Crystal record: MnIrGa2 (P4/mmm)

MnIrGa2 was derived from MnRuGa2 (Pmmm; itself made from MnGa by substitution) by replacing Ru by Ir.

PBEsol: plane-wave DFT (VASP), gave the structure
PET-OMat-S: machine-learned potential, relaxed for itself
MS2: meta-GGA DFT (VASP), at the PBEsol geometry

Computing times, on virtual CPUs of a shared server
Method | k-points | One run
PBEsol (VASP) | 13×13×7 | 3.5 min on 2 CPUs
MS2 (VASP) | 13×13×7 | 8.2 min on 8 CPUs
PET-OMat-S | n/a | under 1 s on 1 CPU
One run is the wall time to compute the 4-atom cell from scratch, at fixed geometry with those k-points, plus any analysis of its bands, orbitals and charges, which differs between methods.

The density of states is a broadened average over interpolated bands, and can be 20% or more from the value at the Fermi level itself. The formation energy's elemental references include antiferromagnetic fcc Mn. The Fermi velocity is from interpolated bands, which at times puts it 10 to 20% too low. Bulk MnIrGa2 was computed with parallel spins. At its relaxed geometry under PBEsol, the lower of two antiparallel starts ends about 30 meV per magnetic atom higher, and no other order was tried.

data_MnIrGa2
_symmetry_space_group_name_H-M 'P4/mmm'
_symmetry_Int_Tables_number 123
_cell_length_a 2.875
_cell_length_b 2.875
_cell_length_c 6.468
_cell_angle_alpha 90
_cell_angle_beta 90
_cell_angle_gamma 90
loop_
_atom_site_label
_atom_site_fract_x
_atom_site_fract_y
_atom_site_fract_z
Mn1 0.5 0.5 0
Ga1 0 0 0.2478
Ir1 0.5 0.5 0.5

Formation energy (eV/atom): PBEsol gives −0.253, PET-OMat-S gives −0.231
Spin moment per atom (μB): PBEsol gives 0.57, MS2 gives 0.61
Volume per atom (Å³): PBEsol gives 13.37, PET-OMat-S gives 14.09
Bulk modulus (GPa): PET-OMat-S gives 130
Density of states at E_F (states/eV per atom): PBEsol gives 0.38, MS2 gives 0.36
Mean Fermi velocity (10⁵ m/s): PBEsol gives 5.5, MS2 gives 6.0

It has no band gap in PBEsol.

At 0 K, PET-OMat-S finds no imaginary vibration in a supercell of 16 atoms.